Relaxed structures: WTiMo2Te8

In WTiMo2Te8, every W atom was replaced by Nb, Re or Pt. Each began in the structure of WTiMo2Te8, and the atoms and the lattice relaxed within its symmetry.

WTiMo2Te8 (Pmm2), relaxed in rVV10:
{"group": "Pmm2", "cell": {"a": 3.633, "b": 14.028, "c": 6.331}, "sites": [["Mo", "1a", 0, 0, 0.6661], ["Mo", "1b", 0, 0.5, 0.3333], ["Te", "2g", 0, 0.1309, 0.3326], ["Te", "2g", 0, 0.3713, 0.667], ["Te", "2h", 0.5, 0.1287, 0.8298], ["Te", "2h", 0.5, 0.3709, 0.1675], ["Ti", "1c", 0.5, 0, 0.171], ["W", "1d", 0.5, 0.5, 0.8356]]}

ReTiMo2Te8 (Pmm2), spin-polarized, relaxed in rVV10:
{"group": "Pmm2", "cell": {"a": 3.658, "b": 13.891, "c": 6.327}, "sites": [["Mo", "1a", 0, 0, 0.6614], ["Mo", "1b", 0, 0.5, 0.3232], ["Re", "1d", 0.5, 0.5, 0.8431], ["Te", "2g", 0, 0.1328, 0.3322], ["Te", "2g", 0, 0.3751, 0.6697], ["Te", "2h", 0.5, 0.1281, 0.8301], ["Te", "2h", 0.5, 0.3686, 0.1656], ["Ti", "1c", 0.5, 0, 0.1771]]}

PtTiMo2Te8 (Pmm2), relaxed in rVV10:
{"group": "Pmm2", "cell": {"a": 3.669, "b": 13.64, "c": 6.477}, "sites": [["Mo", "1a", 0, 0, 0.6723], ["Mo", "1b", 0, 0.5, 0.289], ["Pt", "1d", 0.5, 0.5, 0.8783], ["Te", "2g", 0, 0.1308, 0.3391], ["Te", "2g", 0, 0.3837, 0.6473], ["Te", "2h", 0.5, 0.1315, 0.8324], ["Te", "2h", 0.5, 0.3585, 0.1775], ["Ti", "1c", 0.5, 0, 0.1678]]}
